Relaxed structures from a DFT study of C on Si's site in Si (Fd-3m)

They can include metastable forms and reference structures, such as a clean host or a free molecule. Learned potentials proposed many of the starting structures, and made any amorphous part.

A periodic cell (CSi53), relaxed in r2SCAN with forces of up to 0.16 eV/Å left:
54
Lattice="8.1665 -8.1665 0 8.1665 0 8.1665 0 -8.1665 8.1665" pbc="T T T"
Si 7.668 -6.302 1.849
Si 1.864 -0.502 1.853
Si 4.764 -3.401 2.036
Si 8.851 -10.164 3.355
Si 6.17 -7.478 3.356
Si 3.405 -4.761 3.405
Si 7.483 -8.849 4.749
Si 4.765 -6.124 4.76
Si 10.212 -6.12 4.751
Si 2.042 -3.4 4.76
Si 7.487 -3.402 4.761
Si 4.763 -0.68 4.76
Si 6.126 -10.207 6.12
Si 11.571 -10.209 6.126
Si 8.847 -7.485 6.117
Si 6.125 -4.762 6.125
Si 8.839 -12.983 6.176
Si 3.349 -7.492 6.176
Si 7.484 -11.568 7.476
Si 4.763 -8.849 7.476
Si 10.209 -8.844 7.478
Si 7.488 -6.124 7.479
Si 12.934 -6.12 7.476
Si 4.765 -3.402 7.485
Si 10.213 -3.401 7.475
Si 1.853 -6.311 7.666
Si 7.673 -0.492 7.66
Si 6.175 -12.976 8.84
Si 11.52 -12.978 8.848
Si 3.354 -10.159 8.839
Si 8.849 -10.21 8.847
Si 14.341 -10.159 8.846
Si 6.121 -7.484 8.847
Si 11.574 -7.486 8.847
Si 8.848 -4.76 8.847
C 8.847 -15.656 8.862
Si 10.211 -11.57 10.206
Si 7.486 -8.846 10.201
Si 12.936 -8.848 10.205
Si 4.761 -6.121 10.206
Si 10.21 -6.124 10.202
Si 7.484 -3.399 10.204
Si 11.526 -15.655 11.522
Si 8.844 -12.974 11.521
Si 14.289 -12.927 11.567
Si 6.123 -10.209 11.572
Si 11.573 -10.209 11.567
Si 8.848 -7.485 11.573
Si 12.931 -11.567 12.923
Si 10.213 -8.85 12.923
Si 7.483 -6.119 12.922
Si 14.344 -15.643 14.339
Si 11.571 -12.93 14.287
Si 8.856 -10.154 14.342

A periodic cell (CSi53, charge +2), relaxed in r2SCAN with forces of up to 0.12 eV/Å left:
54
Lattice="8.1665 -8.1665 0 8.1665 0 8.1665 0 -8.1665 8.1665" pbc="T T T"
C 8.453 -8.093 1.309
Si 2.114 -0.517 1.887
Si 7.599 -6.455 2.004
Si 4.857 -3.404 2.025
Si 8.451 -9.597 2.805
Si 3.407 -4.741 3.31
Si 6.033 -7.478 3.417
Si 7.457 -8.782 4.782
Si 4.73 -6.061 4.789
Si 10.26 -6.119 4.771
Si 7.532 -3.41 4.777
Si 4.849 -0.662 4.78
Si 2.212 -3.546 4.903
Si 8.764 -12.907 6.073
Si 6.146 -10.228 6.097
Si 11.59 -10.151 6.105
Si 3.419 -7.542 6.076
Si 8.881 -7.469 6.112
Si 6.145 -4.749 6.122
Si 2.316 -5.826 7.178
Si 7.475 -11.579 7.517
Si 4.823 -8.835 7.46
Si 10.201 -8.85 7.493
Si 7.521 -6.107 7.481
Si 12.953 -6.148 7.52
Si 4.77 -3.387 7.454
Si 10.266 -3.41 7.49
Si 7.616 -0.63 7.833
Si 3.465 -10.194 8.806
Si 8.852 -10.22 8.839
Si 14.222 -10.217 8.847
Si 6.163 -7.469 8.827
Si 8.879 -4.742 8.836
Si 6.229 -13.057 8.877
Si 11.607 -12.887 8.87
Si 11.566 -7.507 8.855
Si 10.165 -11.597 10.217
Si 7.493 -8.85 10.197
Si 4.815 -6.099 10.189
Si 10.196 -6.147 10.201
Si 7.475 -3.402 10.172
Si 12.875 -8.889 10.252
Si 8.849 -13.04 11.535
Si 11.629 -15.608 11.562
Si 14.313 -12.9 11.579
Si 11.517 -10.256 11.598
Si 6.176 -10.218 11.587
Si 8.846 -7.499 11.566
Si 12.928 -11.579 12.937
Si 10.16 -8.878 12.943
Si 7.466 -6.172 12.926
Si 11.614 -12.952 14.311
Si 14.399 -15.678 14.433
Si 8.855 -10.176 14.413

A periodic cell (CSi53, charge -2), relaxed in r2SCAN with forces of up to 0.18 eV/Å left:
54
Lattice="8.1665 -8.1665 0 8.1665 0 8.1665 0 -8.1665 8.1665" pbc="T T T"
Si 7.662 -6.291 1.788
Si 1.87 -0.512 1.79
Si 4.767 -3.4 2.013
Si 8.878 -10.158 3.345
Si 6.179 -7.453 3.345
Si 3.417 -4.75 3.413
Si 7.476 -8.858 4.73
Si 10.217 -6.114 4.729
Si 4.765 -6.135 4.764
Si 2.032 -3.403 4.764
Si 7.497 -3.399 4.763
Si 4.765 -0.668 4.763
Si 6.122 -10.209 6.128
Si 11.569 -10.206 6.128
Si 8.846 -7.486 6.104
Si 6.128 -4.763 6.128
Si 8.835 -12.99 6.197
Si 3.341 -7.495 6.197
Si 7.458 -11.585 7.475
Si 4.744 -8.875 7.475
Si 10.205 -8.841 7.48
Si 7.491 -6.128 7.481
Si 12.953 -6.095 7.475
Si 4.764 -3.403 7.488
Si 10.237 -3.383 7.474
Si 1.842 -6.319 7.663
Si 7.684 -0.486 7.66
Si 8.837 -10.22 8.842
Si 14.347 -10.154 8.849
Si 6.111 -7.496 8.842
Si 11.585 -7.473 8.844
Si 8.859 -4.75 8.844
C 8.844 -15.658 8.861
Si 6.171 -12.972 8.894
Si 11.513 -12.984 8.852
Si 3.358 -10.165 8.894
Si 10.205 -11.573 10.207
Si 7.48 -8.851 10.201
Si 12.941 -8.841 10.206
Si 4.756 -6.128 10.207
Si 10.217 -6.116 10.203
Si 7.491 -3.395 10.205
Si 11.517 -15.683 11.509
Si 8.816 -12.979 11.509
Si 14.295 -12.932 11.573
Si 6.114 -10.217 11.579
Si 11.569 -10.202 11.573
Si 8.849 -7.485 11.575
Si 12.932 -11.567 12.917
Si 10.211 -8.848 12.924
Si 7.485 -6.122 12.924
Si 11.573 -12.928 14.292
Si 14.355 -15.642 14.362
Si 8.859 -10.145 14.364

A periodic cell (CSi53, charge -2, net moment 2 μB), relaxed in r2SCAN with forces of up to 0.14 eV/Å left:
54
Lattice="8.1665 -8.1665 0 8.1665 0 8.1665 0 -8.1665 8.1665" pbc="T T T"
Si 7.678 -6.314 1.84
Si 1.848 -0.503 1.836
Si 4.759 -3.408 2.031
Si 8.867 -10.166 3.361
Si 6.173 -7.461 3.362
Si 3.4 -4.763 3.418
Si 7.475 -8.856 4.746
Si 10.2 -6.132 4.737
Si 4.751 -6.142 4.77
Si 2.027 -3.414 4.77
Si 7.489 -3.402 4.767
Si 4.758 -0.679 4.773
Si 6.115 -10.216 6.133
Si 11.566 -10.222 6.135
Si 8.839 -7.492 6.126
Si 6.112 -4.763 6.129
Si 8.834 -12.994 6.2
Si 3.335 -7.499 6.203
Si 7.461 -11.589 7.488
Si 4.742 -8.868 7.492
Si 10.198 -8.854 7.49
Si 7.478 -6.135 7.483
Si 12.94 -6.119 7.491
Si 4.753 -3.411 7.501
Si 10.211 -3.394 7.482
Si 1.831 -6.336 7.665
Si 7.691 -0.488 7.66
Si 14.343 -10.157 8.848
C 8.837 -15.666 8.87
Si 6.177 -12.994 8.892
Si 11.498 -12.999 8.855
Si 3.335 -10.163 8.885
Si 8.836 -10.23 8.861
Si 6.107 -7.495 8.858
Si 11.569 -7.49 8.86
Si 8.841 -4.762 8.854
Si 10.191 -11.592 10.223
Si 7.476 -8.854 10.214
Si 12.936 -8.851 10.223
Si 4.743 -6.142 10.219
Si 10.202 -6.132 10.213
Si 7.48 -3.398 10.217
Si 11.499 -15.689 11.523
Si 8.799 -12.995 11.525
Si 14.28 -12.939 11.575
Si 6.112 -10.221 11.589
Si 11.557 -10.219 11.577
Si 8.839 -7.493 11.596
Si 12.918 -11.578 12.928
Si 10.203 -8.864 12.946
Si 7.471 -6.129 12.943
Si 11.556 -12.944 14.301
Si 14.341 -15.662 14.37
Si 8.827 -10.162 14.364

A periodic cell (CSi53, charge -1, net moment 1 μB), relaxed in r2SCAN with forces of up to 0.11 eV/Å left:
54
Lattice="8.1665 -8.1665 0 8.1665 0 8.1665 0 -8.1665 8.1665" pbc="T T T"
Si 7.66 -6.293 1.817
Si 1.87 -0.509 1.817
Si 4.766 -3.4 2.021
Si 8.867 -10.159 3.349
Si 6.176 -7.465 3.349
Si 3.413 -4.754 3.41
Si 7.48 -8.853 4.74
Si 10.214 -6.118 4.739
Si 4.766 -6.131 4.762
Si 2.036 -3.401 4.762
Si 7.493 -3.401 4.762
Si 4.764 -0.673 4.762
Si 6.125 -10.207 6.127
Si 11.571 -10.208 6.126
Si 8.847 -7.486 6.112
Si 6.125 -4.762 6.125
Si 8.84 -12.986 6.186
Si 3.345 -7.492 6.186
Si 7.47 -11.58 7.477
Si 4.75 -8.863 7.477
Si 10.207 -8.843 7.479
Si 7.488 -6.126 7.48
Si 12.947 -6.107 7.477
Si 4.765 -3.402 7.487
Si 10.226 -3.39 7.476
Si 1.849 -6.314 7.663
Si 7.679 -0.49 7.66
Si 11.517 -12.981 8.849
Si 8.842 -10.216 8.843
Si 14.344 -10.156 8.847
Si 6.115 -7.491 8.844
Si 11.579 -7.479 8.844
Si 8.854 -4.755 8.844
C 8.845 -15.655 8.86
Si 6.173 -12.974 8.875
Si 3.356 -10.161 8.874
Si 10.207 -11.573 10.206
Si 7.483 -8.849 10.202
Si 12.939 -8.843 10.205
Si 4.758 -6.125 10.206
Si 10.215 -6.119 10.204
Si 7.489 -3.396 10.205
Si 11.52 -15.672 11.514
Si 8.828 -12.977 11.514
Si 14.292 -12.929 11.569
Si 6.118 -10.214 11.575
Si 11.571 -10.206 11.569
Si 8.848 -7.485 11.573
Si 12.932 -11.567 12.923
Si 10.213 -8.849 12.924
Si 7.484 -6.12 12.924
Si 11.571 -12.931 14.291
Si 14.35 -15.645 14.351
Si 8.856 -10.15 14.352

A periodic cell (CSi127), relaxed in r2SCAN:
128
Lattice="10.8887 -10.8887 0 10.8887 0 10.8887 0 -10.8887 10.8887" pbc="T T T"
Si 10.397 -9.036 1.854
Si 1.852 -0.491 1.853
Si 7.518 -6.156 2.044
Si 4.733 -3.372 2.044
Si 11.562 -12.866 3.339
Si 8.91 -10.215 3.339
Si 6.128 -7.49 3.4
Si 3.397 -4.76 3.4
Si 7.519 -8.849 4.732
Si 10.21 -6.157 4.732
Si 2.039 -3.37 4.732
Si 4.731 -0.678 4.732
Si 10.207 -11.57 4.76
Si 12.932 -8.845 4.759
Si 4.765 -6.124 4.763
Si 7.486 -3.403 4.764
Si 11.577 -15.654 6.125
Si 8.846 -12.931 6.123
Si 14.288 -12.927 6.121
Si 6.124 -10.2 6.125
Si 11.57 -10.208 6.12
Si 3.398 -7.49 6.124
Si 8.85 -7.489 6.121
Si 6.125 -4.763 6.125
Si 10.209 -14.294 7.482
Si 7.483 -11.569 7.482
Si 12.929 -11.567 7.486
Si 4.733 -8.844 7.517
Si 10.21 -8.849 7.486
Si 15.656 -8.847 7.482
Si 2.045 -6.156 7.517
Si 7.486 -6.125 7.486
Si 12.93 -6.121 7.482
Si 4.764 -3.402 7.486
Si 10.205 -3.372 7.517
Si 7.518 -0.682 7.518
Si 8.847 -15.654 8.845
Si 6.123 -12.93 8.846
Si 11.566 -12.932 8.844
Si 8.845 -10.211 8.845
Si 14.293 -10.205 8.844
Si 11.572 -7.484 8.844
Si 11.566 -18.436 8.909
Si 14.288 -15.654 8.852
Si 17.015 -12.926 8.852
Si 3.342 -10.211 8.909
Si 6.123 -7.489 8.852
Si 8.85 -4.762 8.852
Si 10.205 -17.02 10.205
Si 7.482 -14.295 10.207
Si 12.927 -14.289 10.211
Si 4.757 -11.572 10.206
Si 10.208 -11.569 10.208
Si 15.651 -11.566 10.211
Si 7.488 -8.85 10.212
Si 12.931 -8.847 10.208
Si 18.382 -8.844 10.205
Si 4.731 -6.157 10.209
Si 10.212 -6.126 10.211
Si 15.656 -6.121 10.207
Si 7.518 -3.37 10.21
Si 12.933 -3.395 10.206
Si 1.855 -9.034 10.396
Si 10.396 -0.494 10.397
C 11.569 -21.096 11.573
Si 8.909 -18.437 11.566
Si 14.228 -18.437 11.575
Si 6.125 -15.652 11.576
Si 11.568 -15.659 11.567
Si 17.013 -15.652 11.561
Si 3.34 -12.868 11.567
Si 8.845 -12.932 11.566
Si 14.293 -12.931 11.572
Si 19.798 -12.867 11.576
Si 6.118 -10.209 11.568
Si 11.569 -10.208 11.569
Si 17.02 -10.206 11.567
Si 8.845 -7.484 11.572
Si 14.294 -7.483 11.566
Si 11.571 -4.757 11.567
Si 12.932 -17.017 12.932
Si 10.211 -14.291 12.927
Si 15.656 -14.295 12.93
Si 7.487 -11.566 12.927
Si 12.93 -11.569 12.931
Si 18.378 -11.57 12.931
Si 4.759 -8.846 12.931
Si 10.208 -8.847 12.931
Si 15.652 -8.849 12.927
Si 7.482 -6.121 12.93
Si 12.928 -6.125 12.927
Si 10.208 -3.398 12.931
Si 14.228 -21.09 14.227
Si 11.576 -18.437 14.228
Si 17.011 -18.374 14.291
Si 8.852 -15.655 14.288
Si 14.293 -15.654 14.292
Si 19.735 -15.65 14.291
Si 6.122 -12.925 14.288
Si 11.572 -12.933 14.293
Si 17.016 -12.931 14.292
Si 8.844 -10.205 14.293
Si 14.294 -10.211 14.293
Si 11.566 -7.483 14.293
Si 15.654 -17.012 15.654
Si 12.931 -14.295 15.656
Si 18.373 -14.293 15.654
Si 10.212 -11.565 15.651
Si 15.656 -11.57 15.656
Si 12.926 -8.851 15.651
Si 7.482 -8.846 15.656
Si 10.207 -6.121 15.656
Si 17.015 -21.105 17.013
Si 14.292 -18.374 17.011
Si 19.736 -18.374 17.016
Si 11.562 -15.651 17.013
Si 17.013 -15.652 17.015
Si 8.851 -12.925 17.014
Si 14.292 -12.93 17.016
Si 11.569 -10.208 17.022
Si 18.374 -17.013 18.374
Si 15.653 -14.292 18.374
Si 12.933 -11.571 18.382
Si 10.206 -8.845 18.383
Si 17.015 -18.374 19.734
Si 14.291 -15.65 19.735
Si 19.798 -21.094 19.798
Si 11.572 -12.869 19.797

A periodic cell (CSi53), relaxed in HSE06:
54
Lattice="8.1665 -8.1665 0 8.1665 0 8.1665 0 -8.1665 8.1665" pbc="T T T"
Si 7.668 -6.302 1.849
Si 1.864 -0.502 1.853
Si 4.764 -3.401 2.036
Si 8.851 -10.164 3.355
Si 6.17 -7.478 3.356
Si 3.405 -4.761 3.405
Si 7.483 -8.849 4.749
Si 4.765 -6.124 4.76
Si 10.212 -6.12 4.751
Si 2.042 -3.4 4.76
Si 7.487 -3.402 4.761
Si 4.763 -0.68 4.76
Si 6.126 -10.207 6.12
Si 11.571 -10.209 6.126
Si 8.847 -7.485 6.117
Si 6.125 -4.762 6.125
Si 8.839 -12.983 6.176
Si 3.349 -7.492 6.176
Si 7.484 -11.568 7.476
Si 4.763 -8.849 7.476
Si 10.209 -8.844 7.478
Si 7.488 -6.124 7.479
Si 12.934 -6.12 7.476
Si 4.765 -3.402 7.485
Si 10.213 -3.401 7.475
Si 1.853 -6.311 7.666
Si 7.673 -0.492 7.66
Si 6.175 -12.976 8.84
Si 11.52 -12.978 8.848
Si 3.354 -10.159 8.839
Si 8.849 -10.21 8.847
Si 14.341 -10.159 8.846
Si 6.121 -7.484 8.847
Si 11.574 -7.486 8.847
Si 8.848 -4.76 8.847
C 8.847 -15.656 8.862
Si 10.211 -11.57 10.206
Si 7.486 -8.846 10.201
Si 12.936 -8.848 10.205
Si 4.761 -6.121 10.206
Si 10.21 -6.124 10.202
Si 7.484 -3.399 10.204
Si 11.526 -15.655 11.522
Si 8.844 -12.974 11.521
Si 14.289 -12.927 11.567
Si 6.123 -10.209 11.572
Si 11.573 -10.209 11.567
Si 8.848 -7.485 11.573
Si 12.931 -11.567 12.923
Si 10.213 -8.85 12.923
Si 7.483 -6.119 12.922
Si 14.344 -15.643 14.339
Si 11.571 -12.93 14.287
Si 8.856 -10.154 14.342

A periodic cell (CSi53, charge -1, net moment 1 μB), relaxed in HSE06:
54
Lattice="8.1665 -8.1665 0 8.1665 0 8.1665 0 -8.1665 8.1665" pbc="T T T"
Si 7.66 -6.293 1.817
Si 1.87 -0.509 1.817
Si 4.766 -3.4 2.021
Si 8.867 -10.159 3.349
Si 6.176 -7.465 3.349
Si 3.413 -4.754 3.41
Si 7.48 -8.853 4.74
Si 10.214 -6.118 4.739
Si 4.766 -6.131 4.762
Si 2.036 -3.401 4.762
Si 7.493 -3.401 4.762
Si 4.764 -0.673 4.762
Si 6.125 -10.207 6.127
Si 11.571 -10.208 6.126
Si 8.847 -7.486 6.112
Si 6.125 -4.762 6.125
Si 8.84 -12.986 6.186
Si 3.345 -7.492 6.186
Si 7.47 -11.58 7.477
Si 4.75 -8.863 7.477
Si 10.207 -8.843 7.479
Si 7.488 -6.126 7.48
Si 12.947 -6.107 7.477
Si 4.765 -3.402 7.487
Si 10.226 -3.39 7.476
Si 1.849 -6.314 7.663
Si 7.679 -0.49 7.66
Si 11.517 -12.981 8.849
Si 8.842 -10.216 8.843
Si 14.344 -10.156 8.847
Si 6.115 -7.491 8.844
Si 11.579 -7.479 8.844
Si 8.854 -4.755 8.844
C 8.845 -15.655 8.86
Si 6.173 -12.974 8.875
Si 3.356 -10.161 8.874
Si 10.207 -11.573 10.206
Si 7.483 -8.849 10.202
Si 12.939 -8.843 10.205
Si 4.758 -6.125 10.206
Si 10.215 -6.119 10.204
Si 7.489 -3.396 10.205
Si 11.52 -15.672 11.514
Si 8.828 -12.977 11.514
Si 14.292 -12.929 11.569
Si 6.118 -10.214 11.575
Si 11.571 -10.206 11.569
Si 8.848 -7.485 11.573
Si 12.932 -11.567 12.923
Si 10.213 -8.849 12.924
Si 7.484 -6.12 12.924
Si 11.571 -12.931 14.291
Si 14.35 -15.645 14.351
Si 8.856 -10.15 14.352

A periodic cell (CSi53, charge +2), relaxed in HSE06:
54
Lattice="8.1665 -8.1665 0 8.1665 0 8.1665 0 -8.1665 8.1665" pbc="T T T"
C 8.452 -8.086 1.298
Si 2.108 -0.518 1.882
Si 7.597 -6.455 2.006
Si 4.874 -3.399 2.01
Si 8.434 -9.593 2.796
Si 3.411 -4.736 3.287
Si 6.022 -7.469 3.417
Si 7.448 -8.775 4.783
Si 4.719 -6.051 4.798
Si 10.258 -6.114 4.761
Si 7.532 -3.406 4.774
Si 4.865 -0.649 4.772
Si 2.246 -3.554 4.917
Si 8.77 -12.912 6.079
Si 6.147 -10.235 6.097
Si 11.598 -10.124 6.106
Si 3.421 -7.561 6.078
Si 8.883 -7.464 6.107
Si 6.152 -4.75 6.123
Si 2.335 -5.837 7.194
Si 4.76 -3.399 7.44
Si 7.479 -11.578 7.522
Si 4.83 -8.843 7.466
Si 10.195 -8.841 7.496
Si 7.521 -6.111 7.478
Si 12.951 -6.143 7.512
Si 10.263 -3.407 7.482
Si 7.613 -0.635 7.829
Si 3.461 -10.198 8.806
Si 8.855 -10.218 8.848
Si 14.215 -10.22 8.842
Si 6.165 -7.471 8.833
Si 8.877 -4.739 8.831
Si 6.235 -13.067 8.874
Si 11.612 -12.884 8.896
Si 11.573 -7.504 8.857
Si 10.158 -11.597 10.228
Si 12.875 -8.891 10.248
Si 7.495 -8.85 10.197
Si 4.822 -6.107 10.198
Si 10.188 -6.148 10.191
Si 7.466 -3.406 10.162
Si 8.833 -13.041 11.54
Si 11.623 -15.614 11.565
Si 14.314 -12.899 11.588
Si 11.518 -10.254 11.601
Si 6.18 -10.217 11.588
Si 8.849 -7.5 11.569
Si 12.924 -11.579 12.935
Si 10.15 -8.888 12.943
Si 7.466 -6.178 12.925
Si 11.609 -12.951 14.311
Si 14.402 -15.675 14.445
Si 8.843 -10.177 14.419

A periodic cell (CSi53, charge -2), relaxed in HSE06:
54
Lattice="8.1665 -8.1665 0 8.1665 0 8.1665 0 -8.1665 8.1665" pbc="T T T"
Si 7.662 -6.291 1.788
Si 1.87 -0.512 1.79
Si 4.767 -3.4 2.013
Si 8.878 -10.158 3.345
Si 6.179 -7.453 3.345
Si 3.417 -4.75 3.413
Si 7.476 -8.858 4.73
Si 10.217 -6.114 4.729
Si 4.765 -6.135 4.764
Si 2.032 -3.403 4.764
Si 7.497 -3.399 4.763
Si 4.765 -0.668 4.763
Si 6.122 -10.209 6.128
Si 11.569 -10.206 6.128
Si 8.846 -7.486 6.104
Si 6.128 -4.763 6.128
Si 8.835 -12.99 6.197
Si 3.341 -7.495 6.197
Si 7.458 -11.585 7.475
Si 4.744 -8.875 7.475
Si 10.205 -8.841 7.48
Si 7.491 -6.128 7.481
Si 12.953 -6.095 7.475
Si 4.764 -3.403 7.488
Si 10.237 -3.383 7.474
Si 1.842 -6.319 7.663
Si 7.684 -0.486 7.66
Si 8.837 -10.22 8.842
Si 14.347 -10.154 8.849
Si 6.111 -7.496 8.842
Si 11.585 -7.473 8.844
Si 8.859 -4.75 8.844
C 8.844 -15.658 8.861
Si 6.171 -12.972 8.894
Si 11.513 -12.984 8.852
Si 3.358 -10.165 8.894
Si 10.205 -11.573 10.207
Si 7.48 -8.851 10.201
Si 12.941 -8.841 10.206
Si 4.756 -6.128 10.207
Si 10.217 -6.116 10.203
Si 7.491 -3.395 10.205
Si 11.517 -15.683 11.509
Si 8.816 -12.979 11.509
Si 14.295 -12.932 11.573
Si 6.114 -10.217 11.579
Si 11.569 -10.202 11.573
Si 8.849 -7.485 11.575
Si 12.932 -11.567 12.917
Si 10.211 -8.848 12.924
Si 7.485 -6.122 12.924
Si 11.573 -12.928 14.292
Si 14.355 -15.642 14.362
Si 8.859 -10.145 14.364

A periodic cell (CSi53), relaxed in DD-RSH-CAM:
54
Lattice="8.1665 -8.1665 0 8.1665 0 8.1665 0 -8.1665 8.1665" pbc="T T T"
Si 7.668 -6.302 1.849
Si 1.864 -0.502 1.853
Si 4.764 -3.401 2.036
Si 8.851 -10.164 3.355
Si 6.17 -7.478 3.356
Si 3.405 -4.761 3.405
Si 7.483 -8.849 4.749
Si 4.765 -6.124 4.76
Si 10.212 -6.12 4.751
Si 2.042 -3.4 4.76
Si 7.487 -3.402 4.761
Si 4.763 -0.68 4.76
Si 6.126 -10.207 6.12
Si 11.571 -10.209 6.126
Si 8.847 -7.485 6.117
Si 6.125 -4.762 6.125
Si 8.839 -12.983 6.176
Si 3.349 -7.492 6.176
Si 7.484 -11.568 7.476
Si 4.763 -8.849 7.476
Si 10.209 -8.844 7.478
Si 7.488 -6.124 7.479
Si 12.934 -6.12 7.476
Si 4.765 -3.402 7.485
Si 10.213 -3.401 7.475
Si 1.853 -6.311 7.666
Si 7.673 -0.492 7.66
Si 6.175 -12.976 8.84
Si 11.52 -12.978 8.848
Si 3.354 -10.159 8.839
Si 8.849 -10.21 8.847
Si 14.341 -10.159 8.846
Si 6.121 -7.484 8.847
Si 11.574 -7.486 8.847
Si 8.848 -4.76 8.847
C 8.847 -15.656 8.862
Si 10.211 -11.57 10.206
Si 7.486 -8.846 10.201
Si 12.936 -8.848 10.205
Si 4.761 -6.121 10.206
Si 10.21 -6.124 10.202
Si 7.484 -3.399 10.204
Si 11.526 -15.655 11.522
Si 8.844 -12.974 11.521
Si 14.289 -12.927 11.567
Si 6.123 -10.209 11.572
Si 11.573 -10.209 11.567
Si 8.848 -7.485 11.573
Si 12.931 -11.567 12.923
Si 10.213 -8.85 12.923
Si 7.483 -6.119 12.922
Si 14.344 -15.643 14.339
Si 11.571 -12.93 14.287
Si 8.856 -10.154 14.342

A periodic cell (CSi53, charge -1, net moment 1 μB), relaxed in DD-RSH-CAM:
54
Lattice="8.1665 -8.1665 0 8.1665 0 8.1665 0 -8.1665 8.1665" pbc="T T T"
Si 7.66 -6.293 1.817
Si 1.87 -0.509 1.817
Si 4.766 -3.4 2.021
Si 8.867 -10.159 3.349
Si 6.176 -7.465 3.349
Si 3.413 -4.754 3.41
Si 7.48 -8.853 4.74
Si 10.214 -6.118 4.739
Si 4.766 -6.131 4.762
Si 2.036 -3.401 4.762
Si 7.493 -3.401 4.762
Si 4.764 -0.673 4.762
Si 6.125 -10.207 6.127
Si 11.571 -10.208 6.126
Si 8.847 -7.486 6.112
Si 6.125 -4.762 6.125
Si 8.84 -12.986 6.186
Si 3.345 -7.492 6.186
Si 7.47 -11.58 7.477
Si 4.75 -8.863 7.477
Si 10.207 -8.843 7.479
Si 7.488 -6.126 7.48
Si 12.947 -6.107 7.477
Si 4.765 -3.402 7.487
Si 10.226 -3.39 7.476
Si 1.849 -6.314 7.663
Si 7.679 -0.49 7.66
Si 11.517 -12.981 8.849
Si 8.842 -10.216 8.843
Si 14.344 -10.156 8.847
Si 6.115 -7.491 8.844
Si 11.579 -7.479 8.844
Si 8.854 -4.755 8.844
C 8.845 -15.655 8.86
Si 6.173 -12.974 8.875
Si 3.356 -10.161 8.874
Si 10.207 -11.573 10.206
Si 7.483 -8.849 10.202
Si 12.939 -8.843 10.205
Si 4.758 -6.125 10.206
Si 10.215 -6.119 10.204
Si 7.489 -3.396 10.205
Si 11.52 -15.672 11.514
Si 8.828 -12.977 11.514
Si 14.292 -12.929 11.569
Si 6.118 -10.214 11.575
Si 11.571 -10.206 11.569
Si 8.848 -7.485 11.573
Si 12.932 -11.567 12.923
Si 10.213 -8.849 12.924
Si 7.484 -6.12 12.924
Si 11.571 -12.931 14.291
Si 14.35 -15.645 14.351
Si 8.856 -10.15 14.352

A periodic cell (CSi53, charge +2), relaxed in DD-RSH-CAM:
54
Lattice="8.1665 -8.1665 0 8.1665 0 8.1665 0 -8.1665 8.1665" pbc="T T T"
C 8.457 -8.086 1.3
Si 2.113 -0.514 1.879
Si 7.601 -6.456 2.001
Si 4.874 -3.4 2.012
Si 8.44 -9.593 2.798
Si 3.41 -4.733 3.291
Si 6.029 -7.47 3.415
Si 7.45 -8.778 4.785
Si 4.72 -6.053 4.794
Si 10.257 -6.113 4.759
Si 7.532 -3.407 4.775
Si 4.864 -0.651 4.776
Si 2.229 -3.55 4.911
Si 8.762 -12.911 6.078
Si 6.146 -10.235 6.098
Si 11.595 -10.132 6.103
Si 3.419 -7.557 6.077
Si 8.884 -7.464 6.108
Si 6.149 -4.75 6.122
Si 2.324 -5.835 7.191
Si 4.763 -3.395 7.443
Si 7.476 -11.578 7.524
Si 4.828 -8.841 7.465
Si 10.198 -8.844 7.494
Si 7.521 -6.111 7.479
Si 12.951 -6.144 7.515
Si 10.264 -3.406 7.482
Si 7.619 -0.63 7.831
Si 3.464 -10.199 8.807
Si 8.855 -10.218 8.846
Si 14.221 -10.219 8.842
Si 6.165 -7.471 8.832
Si 8.878 -4.739 8.831
Si 6.235 -13.068 8.877
Si 11.609 -12.884 8.89
Si 11.572 -7.506 8.858
Si 10.157 -11.598 10.226
Si 12.879 -8.892 10.25
Si 7.495 -8.85 10.198
Si 4.819 -6.105 10.196
Si 10.19 -6.147 10.193
Si 7.471 -3.407 10.168
Si 8.831 -13.04 11.537
Si 11.626 -15.614 11.567
Si 14.313 -12.899 11.588
Si 11.517 -10.254 11.599
Si 6.179 -10.217 11.589
Si 8.849 -7.5 11.569
Si 12.923 -11.579 12.935
Si 10.151 -8.887 12.943
Si 7.463 -6.18 12.925
Si 11.609 -12.953 14.31
Si 14.403 -15.678 14.447
Si 8.842 -10.177 14.418

A periodic cell (CSi53, charge -2), relaxed in DD-RSH-CAM:
54
Lattice="8.1665 -8.1665 0 8.1665 0 8.1665 0 -8.1665 8.1665" pbc="T T T"
Si 7.662 -6.291 1.788
Si 1.87 -0.512 1.79
Si 4.767 -3.4 2.013
Si 8.878 -10.158 3.345
Si 6.179 -7.453 3.345
Si 3.417 -4.75 3.413
Si 7.476 -8.858 4.73
Si 10.217 -6.114 4.729
Si 4.765 -6.135 4.764
Si 2.032 -3.403 4.764
Si 7.497 -3.399 4.763
Si 4.765 -0.668 4.763
Si 6.122 -10.209 6.128
Si 11.569 -10.206 6.128
Si 8.846 -7.486 6.104
Si 6.128 -4.763 6.128
Si 8.835 -12.99 6.197
Si 3.341 -7.495 6.197
Si 7.458 -11.585 7.475
Si 4.744 -8.875 7.475
Si 10.205 -8.841 7.48
Si 7.491 -6.128 7.481
Si 12.953 -6.095 7.475
Si 4.764 -3.403 7.488
Si 10.237 -3.383 7.474
Si 1.842 -6.319 7.663
Si 7.684 -0.486 7.66
Si 8.837 -10.22 8.842
Si 14.347 -10.154 8.849
Si 6.111 -7.496 8.842
Si 11.585 -7.473 8.844
Si 8.859 -4.75 8.844
C 8.844 -15.658 8.861
Si 6.171 -12.972 8.894
Si 11.513 -12.984 8.852
Si 3.358 -10.165 8.894
Si 10.205 -11.573 10.207
Si 7.48 -8.851 10.201
Si 12.941 -8.841 10.206
Si 4.756 -6.128 10.207
Si 10.217 -6.116 10.203
Si 7.491 -3.395 10.205
Si 11.517 -15.683 11.509
Si 8.816 -12.979 11.509
Si 14.295 -12.932 11.573
Si 6.114 -10.217 11.579
Si 11.569 -10.202 11.573
Si 8.849 -7.485 11.575
Si 12.932 -11.567 12.917
Si 10.211 -8.848 12.924
Si 7.485 -6.122 12.924
Si 11.573 -12.928 14.292
Si 14.355 -15.642 14.362
Si 8.859 -10.145 14.364
